Relaxed structures: Cu2P2O7

Films of Cu2P2O7 with (110) faces were cut to different thicknesses. Each has the bulk's composition, and bare surfaces. The in-plane lattice was held at the bulk's, and all atoms relaxed.

Cu2P2O7 (C2/m), spin-polarized, relaxed in PBE:
{"group": "C2/m", "cell": {"a": 7.205, "b": 8.228, "c": 4.697, "beta": 111.72}, "sites": [["Cu", "4h", 0, 0.3121, 0.5], ["O", "2a", 0, 0, 0], ["O", "4i", 0.1245, 0.5, 0.7773], ["O", "8j", 0.1956, 0.1545, 0.7327], ["P", "4i", 0.1932, 0, 0.9106]]}

The (110) surface of Cu2P2O7 (C2/m), 5.2 Å film, spin-polarized, relaxed in PBE:
11
Lattice="4.6969 -0.0154 0 -1.3165 5.3077 0 0 0 16.921" pbc="T T F"
O 4.505 0.728 6.487
O 1.352 2.794 6.552
Cu 2.237 4.44 6.969
P 0.422 1.862 7.357
O -0.637 2.708 8.098
O 1.295 1.098 8.46
O 1.911 4.796 8.823
P 2.168 0.334 9.564
Cu 3.734 3.048 9.952
O 2.782 1.453 10.434
O -0.077 4.71 10.369

The (110) surface of Cu2P2O7 (C2/m), 10.4 Å film, spin-polarized, relaxed in PBE:
22
Lattice="4.6969 -0.0154 0 -1.3165 5.3077 0 0 0 22.1228" pbc="T T F"
O 1.338 2.831 6.543
O -0.035 0.696 6.693
Cu 2.298 4.421 6.993
P 0.518 1.908 7.47
O -0.529 2.695 8.268
O 1.59 1.343 8.549
O 1.756 4.572 8.806
P 2.257 0.318 9.557
Cu 3.739 3.008 10.141
O -0.171 4.888 10.363
O 3.134 1.174 10.484
O 0.753 2.121 11.639
O 2.741 3.714 11.76
Cu 0.147 0.286 11.981
P 1.629 2.977 12.566
O 0.813 4.03 13.317
O 2.296 1.952 13.574
O 4.415 0.6 13.855
P 3.368 1.387 14.653
Cu 0.272 4.181 15.13
O 3.922 2.598 15.43
O 2.548 0.463 15.58

The (110) surface of Cu2P2O7 (C2/m), 15.6 Å film, spin-polarized, relaxed in PBE:
33
Lattice="4.6969 -0.0154 0 -1.3165 5.3077 0 0 0 27.3246" pbc="T T F"
O 1.338 2.841 6.561
O -0.043 0.714 6.704
Cu 2.294 4.436 6.998
P 0.503 1.927 7.483
O -0.552 2.726 8.262
O 1.546 1.365 8.59
O 1.747 4.603 8.811
P 2.252 0.34 9.575
Cu 3.669 3.047 10.12
O -0.158 4.89 10.392
O 3.132 1.208 10.487
O 2.651 3.777 11.713
O 0.814 2.057 11.836
Cu 0.178 0.238 12.017
P 1.664 3.019 12.661
O 0.826 4.012 13.456
O 2.591 2.196 13.662
O 4.356 0.38 13.869
P 3.517 1.373 14.664
Cu 0.306 4.17 15.307
O -0.33 2.351 15.488
O 2.53 0.616 15.612
O 2.049 3.184 16.838
O -0.674 4.826 16.933
Cu 1.513 1.346 17.205
P 2.929 4.052 17.749
O 2.118 5.098 18.514
O 3.635 3.028 18.734
O 1.036 1.682 19.062
P -0.018 2.481 19.842
Cu 1.571 5.264 20.326
O 0.528 3.694 20.621
O 3.844 1.552 20.764
